Relaxed structures: Ti

The amount of Ga in Ti was varied, by putting it in place of one Ti atom in cells of 48, 32 and 18 atoms. In each cell the atoms and the lattice relaxed.

Ti (P63/mmc), relaxed in BLYP (Quantum ESPRESSO):
{"group": "P6_3/mmc", "cell": {"a": 2.963, "c": 4.682}, "sites": [["Ti", "2c", "1/3", "2/3", 0.25]]}

Ti (P63/mmc), relaxed in LAK (VASP):
{"group": "P6_3/mmc", "cell": {"a": 2.97, "c": 4.713}, "sites": [["Ti", "2c", "1/3", "2/3", 0.25]]}

Ti (P63/mmc), relaxed in HSEsol (our DFT code):
{"group": "P6_3/mmc", "cell": {"a": 2.901, "c": 4.589}, "sites": [["Ti", "2c", "1/3", "2/3", 0.25]]}

Ga substituting for Ti in Ti (P63/mmc), 2.08% Ga, relaxed in r2SCAN (our DFT code):
{"group": "P-62m", "cell": {"a": 10.146, "c": 9.27}, "sites": [["Ga", "1b", 0, 0, 0.5], ["Ti", "1a", 0, 0, 0], ["Ti", "2c", "1/3", "2/3", 0], ["Ti", "2d", "1/3", "2/3", 0.5], ["Ti", "3f", 0, 0.502, 0], ["Ti", "3g", 0, 0.5025, 0.5], ["Ti", "6i", 0, 0.3376, 0.2481], ["Ti", "6i", 0, 0.8369, 0.2511], ["Ti", "6j", 0.1657, 0.8339, 0], ["Ti", "6k", 0.1611, 0.3288, 0.5], ["Ti", "12l", 0.1669, 0.6696, 0.2504]]}

Ga substituting for Ti in Ti (P63/mmc), 2.08% Ga, relaxed in PBEsol (our DFT code):
{"group": "P-62m", "cell": {"a": 10.035, "c": 9.166}, "sites": [["Ga", "1b", 0, 0, 0.5], ["Ti", "1a", 0, 0, 0], ["Ti", "2c", "1/3", "2/3", 0], ["Ti", "2d", "1/3", "2/3", 0.5], ["Ti", "3f", 0, 0.5022, 0], ["Ti", "3g", 0, 0.5024, 0.5], ["Ti", "6i", 0, 0.3375, 0.248], ["Ti", "6i", 0, 0.8369, 0.2511], ["Ti", "6j", 0.1658, 0.834, 0], ["Ti", "6k", 0.1612, 0.3287, 0.5], ["Ti", "12l", 0.1669, 0.6698, 0.2504]]}

Ga substituting for Ti in Ti (P63/mmc), 2.08% Ga, relaxed in HSE06 (our DFT code):
{"group": "P-62m", "cell": {"a": 10.12, "c": 9.261}, "sites": [["Ga", "1b", 0, 0, 0.5], ["Ti", "1a", 0, 0, 0], ["Ti", "2c", "1/3", "2/3", 0], ["Ti", "2d", "1/3", "2/3", 0.5], ["Ti", "3f", 0, 0.5015, 0], ["Ti", "3g", 0, 0.5023, 0.5], ["Ti", "6i", 0, 0.3368, 0.2484], ["Ti", "6i", 0, 0.8361, 0.2505], ["Ti", "6j", 0.1658, 0.8338, 0], ["Ti", "6k", 0.1616, 0.3293, 0.5], ["Ti", "12l", 0.167, 0.6695, 0.2504]]}

Ga substituting for Ti in Ti (P63/mmc), 2.08% Ga, relaxed in HSEsol (our DFT code):
{"group": "P-62m", "cell": {"a": 10.037, "c": 9.165}, "sites": [["Ga", "1a", 0, 0, 0], ["Ti", "1b", 0, 0, 0.5], ["Ti", "2c", "1/3", "2/3", 0], ["Ti", "2d", "1/3", "2/3", 0.5], ["Ti", "3f", 0, 0.4974, 0], ["Ti", "3g", 0, 0.4985, 0.5], ["Ti", "6i", 0, 0.1637, 0.2494], ["Ti", "6i", 0, 0.6632, 0.2519], ["Ti", "6j", 0.1613, 0.8322, 0], ["Ti", "6k", 0.1658, 0.3318, 0.5], ["Ti", "12l", 0.167, 0.4973, 0.2496]]}

Ga substituting for Ti in Ti (P63/mmc), 3.12% Ga, relaxed in r2SCAN (our DFT code):
{"group": "Imm2", "cell": {"a": 9.261, "b": 11.712, "c": 10.132}, "sites": [["Ga", "2b", 0, 0.5, 0.0431], ["Ti", "2a", 0, 0, 0.0393], ["Ti", "2a", 0, 0, 0.5416], ["Ti", "2b", 0, 0.5, 0.5406], ["Ti", "4c", 0.2469, 0, 0.2054], ["Ti", "4c", 0.2499, 0.5, 0.2055], ["Ti", "4d", 0, 0.1256, 0.2947], ["Ti", "4d", 0, 0.1257, 0.7917], ["Ti", "4d", 0, 0.2492, 0.5403], ["Ti", "4d", 0, 0.2508, 0.0446], ["Ti", "4d", 0, 0.3747, 0.2854], ["Ti", "4d", 0, 0.3804, 0.7938], ["Ti", "8e", 0.2469, 0.2537, 0.7108], ["Ti", "8e", 0.2475, 0.3782, 0.9615], ["Ti", "8e", 0.2492, 0.3744, 0.4558]]}

Ga substituting for Ti in Ti (P63/mmc), 3.12% Ga, relaxed in PBEsol (our DFT code):
{"group": "Imm2", "cell": {"a": 9.177, "b": 11.567, "c": 10.022}, "sites": [["Ga", "2b", 0, 0.5, 0.7932], ["Ti", "2a", 0, 0, 0.292], ["Ti", "2a", 0, 0, 0.7894], ["Ti", "2b", 0, 0.5, 0.2905], ["Ti", "4c", 0.2474, 0, 0.9552], ["Ti", "4c", 0.2497, 0.5, 0.9554], ["Ti", "4d", 0, 0.1254, 0.0448], ["Ti", "4d", 0, 0.1255, 0.5417], ["Ti", "4d", 0, 0.2493, 0.2907], ["Ti", "4d", 0, 0.251, 0.7946], ["Ti", "4d", 0, 0.3744, 0.0358], ["Ti", "4d", 0, 0.3799, 0.5442], ["Ti", "8e", 0.2469, 0.2537, 0.4605], ["Ti", "8e", 0.2476, 0.3782, 0.7115], ["Ti", "8e", 0.2494, 0.3742, 0.2055]]}

Ga substituting for Ti in Ti (P63/mmc), 3.12% Ga, relaxed in HSE06 (our DFT code):
{"group": "Imm2", "cell": {"a": 9.253, "b": 11.68, "c": 10.111}, "sites": [["Ga", "2b", 0, 0.5, 0.7927], ["Ti", "2a", 0, 0, 0.2921], ["Ti", "2a", 0, 0, 0.7907], ["Ti", "2b", 0, 0.5, 0.2903], ["Ti", "4c", 0.2482, 0, 0.9562], ["Ti", "4c", 0.25, 0, 0.456], ["Ti", "4d", 0, 0.1251, 0.5414], ["Ti", "4d", 0, 0.1252, 0.0442], ["Ti", "4d", 0, 0.2494, 0.2905], ["Ti", "4d", 0, 0.2512, 0.7942], ["Ti", "4d", 0, 0.3746, 0.0359], ["Ti", "4d", 0, 0.3793, 0.5438], ["Ti", "8e", 0.2475, 0.2533, 0.4604], ["Ti", "8e", 0.2484, 0.3776, 0.7111], ["Ti", "8e", 0.2495, 0.3742, 0.2061]]}

Ga substituting for Ti in Ti (P63/mmc), 3.12% Ga, relaxed in HSEsol (our DFT code):
{"group": "Imm2", "cell": {"a": 9.165, "b": 11.576, "c": 10.027}, "sites": [["Ga", "2b", 0, 0.5, 0.793], ["Ti", "2a", 0, 0, 0.2921], ["Ti", "2a", 0, 0, 0.7906], ["Ti", "2b", 0, 0.5, 0.2904], ["Ti", "4c", 0.248, 0, 0.9559], ["Ti", "4c", 0.25, 0, 0.4558], ["Ti", "4d", 0, 0.1252, 0.5414], ["Ti", "4d", 0, 0.1253, 0.0444], ["Ti", "4d", 0, 0.2494, 0.2906], ["Ti", "4d", 0, 0.2513, 0.7944], ["Ti", "4d", 0, 0.3745, 0.0358], ["Ti", "4d", 0, 0.3795, 0.5441], ["Ti", "8e", 0.2474, 0.2534, 0.4603], ["Ti", "8e", 0.2483, 0.3778, 0.7111], ["Ti", "8e", 0.2495, 0.3741, 0.2059]]}

Ga substituting for Ti in Ti (P63/mmc), 5.56% Ga, relaxed in r2SCAN (our DFT code):
{"group": "R3m", "cell": {"a": 8.76, "c": 13.881}, "sites": [["Ga", "3a", 0, 0, 0.6969], ["Ti", "3a", 0, 0, 0.0238], ["Ti", "3a", 0, 0, 0.3631], ["Ti", "9b", 0.1076, 0.2152, 0.5311], ["Ti", "9b", 0.1098, 0.2196, 0.8611], ["Ti", "9b", 0.1099, 0.2199, 0.1919], ["Ti", "18c", 0.0058, 0.3351, 0.3607]]}

Ga substituting for Ti in Ti (P63/mmc), 5.56% Ga, relaxed in PBEsol (our DFT code):
{"group": "R3m", "cell": {"a": 8.657, "c": 13.755}, "sites": [["Ga", "3a", 0, 0, 0.6971], ["Ti", "3a", 0, 0, 0.024], ["Ti", "3a", 0, 0, 0.3627], ["Ti", "9b", 0.1076, 0.2152, 0.5311], ["Ti", "9b", 0.1099, 0.2198, 0.861], ["Ti", "9b", 0.1101, 0.2202, 0.192], ["Ti", "18c", 0.0057, 0.3354, 0.3607]]}

Ga substituting for Ti in Ti (P63/mmc), 5.56% Ga, relaxed in BLYP (Quantum ESPRESSO):
{"group": "R3m", "cell": {"a": 8.845, "c": 14.052}, "sites": [["Ga", "3a", 0, 0, 0.6971], ["Ti", "3a", 0, 0, 0.0237], ["Ti", "3a", 0, 0, 0.363], ["Ti", "9b", 0.1077, 0.2155, 0.5308], ["Ti", "9b", 0.1101, 0.2201, 0.1921], ["Ti", "9b", 0.1101, 0.2202, 0.8614], ["Ti", "18c", 0.0051, 0.3347, 0.3606]]}

Ga substituting for Ti in Ti (P63/mmc), 5.56% Ga, relaxed in LAK (VASP):
{"group": "R3m", "cell": {"a": 8.885, "c": 14.065}, "sites": [["Ga", "3a", 0, 0, 0.0299], ["Ti", "3a", 0, 0, 0.3572], ["Ti", "3a", 0, 0, 0.6967], ["Ti", "9b", 0.1078, 0.2157, 0.8643], ["Ti", "9b", 0.1098, 0.2196, 0.1943], ["Ti", "9b", 0.1099, 0.2199, 0.5251], ["Ti", "18c", 0.0051, 0.3346, 0.6942]]}

Ga substituting for Ti in Ti (P63/mmc), 5.56% Ga, relaxed in HSE06 (our DFT code):
{"group": "R3m", "cell": {"a": 8.745, "c": 13.845}, "sites": [["Ga", "3a", 0, 0, 0.0298], ["Ti", "3a", 0, 0, 0.3569], ["Ti", "3a", 0, 0, 0.6964], ["Ti", "9b", 0.1083, 0.2166, 0.8635], ["Ti", "9b", 0.1102, 0.2204, 0.5258], ["Ti", "9b", 0.1102, 0.2205, 0.1951], ["Ti", "18c", 0.0054, 0.3351, 0.6939]]}

Ga substituting for Ti in Ti (P63/mmc), 5.56% Ga, relaxed in HSEsol (our DFT code):
{"group": "R3m", "cell": {"a": 8.672, "c": 13.711}, "sites": [["Ga", "3a", 0, 0, 0.6968], ["Ti", "3a", 0, 0, 0.0236], ["Ti", "3a", 0, 0, 0.3629], ["Ti", "9b", 0.108, 0.2161, 0.5304], ["Ti", "9b", 0.1102, 0.2203, 0.8618], ["Ti", "9b", 0.1102, 0.2203, 0.1923], ["Ti", "18c", 0.0056, 0.3352, 0.3605]]}
